Ga2In3As3Sb2 (Imm2)

Ga2In3As3Sb2 was built from Ga2Al3As3Sb2 (Imm2; itself made from AlAs by substitution) by replacing Al by In.

The geometry is from r2SCAN (500 eV cutoff) under symmetry constraints. Values from the hybrid HSE06 and PBEsol follow a separate relaxation.

Computing times, on virtual CPUs of a shared Intel Xeon server
Method | k-points | One run
r2SCAN | 6×6×6 | 4.6 min on 2 CPUs
PBEsol | 6×6×6 | 4.1 min on 1 CPU
r2SCAN+D4 | 6×6×6 | 2.4 min on 2 CPUs
HSE06 | 6×6×6 | 3.5 min on 16 CPUs
Hartree-Fock | 4×4×4 | 5.4 min on 8 CPUs
One run is the wall time to compute the 10-atom cell from scratch, at fixed geometry with those k-points, plus any analysis of its bands, orbitals and charges, which differs between methods. Semilocal runs correct the energies, forces and stresses of Hartree-Fock for a coarse k-mesh, and a single run's time leaves them out.

Spin-orbit coupling is left out of the properties listed below, though the crystal holds Sb.

The crystal is orthorhombic (Imm2). Its primitive cell in POSCAR format:
Ga2In3As3Sb2
1.0
0 4.3166 0
4.3286 0 0
-2.1643 2.1583 -15.3218
In Ga As Sb
3 2 3 2
Direct
0.9913 0.0087 0.0174
0.3915 0.6085 0.2169
0.6054 0.3946 0.7893
0.7989 0.2011 0.4022
0.2124 0.7876 0.5753
0.9416 0.5584 0.1169
0.3416 0.1584 0.3167
0.7559 0.7441 0.4882
0.1628 0.3372 0.6744
0.5486 0.9514 0.9028

Property | Method and value
Band gap (eV) | r2SCAN gives 0.00, HSE06 gives 0.18, PBEsol gives 0.00
Formation energy (eV/atom) | r2SCAN gives −0.298, HSE06 gives −0.288, PBEsol gives −0.140
Volume per atom (Å³) | r2SCAN gives 28.63, HSE06 gives 28.64, PBEsol gives 28.31
Bulk modulus (GPa) | PBEsol gives 53

It has no band gap in r2SCAN.

At 0 K, r2SCAN finds no imaginary vibration at the zone centre.